Relaxed structures: RhCuAl4

Hydrostatic pressure was applied to RhCuAl4. The atoms and the lattice relaxed at each pressure.

RhCuAl4 (P4/mmm), at 3 GPa, relaxed in PBEsol (VASP):
{"group": "P4/mmm", "cell": {"a": 4.197, "c": 5.426}, "sites": [["Al", "4i", 0, 0.5, 0.2495], ["Cu", "1a", 0, 0, 0], ["Rh", "1b", 0, 0, 0.5]]}

RhCuAl4 (P4/mmm), at 6 GPa, relaxed in PBEsol (VASP):
{"group": "P4/mmm", "cell": {"a": 4.155, "c": 5.409}, "sites": [["Al", "4i", 0, 0.5, 0.2489], ["Cu", "1a", 0, 0, 0], ["Rh", "1b", 0, 0, 0.5]]}

RhCuAl4 (P4/mmm), at 9 GPa, relaxed in PBEsol (VASP):
{"group": "P4/mmm", "cell": {"a": 4.119, "c": 5.39}, "sites": [["Al", "4i", 0, 0.5, 0.2483], ["Cu", "1a", 0, 0, 0], ["Rh", "1b", 0, 0, 0.5]]}

RhCuAl4 (P4/mmm), at 12 GPa, relaxed in PBEsol (VASP):
{"group": "P4/mmm", "cell": {"a": 4.086, "c": 5.371}, "sites": [["Al", "4i", 0, 0.5, 0.2478], ["Cu", "1a", 0, 0, 0], ["Rh", "1b", 0, 0, 0.5]]}
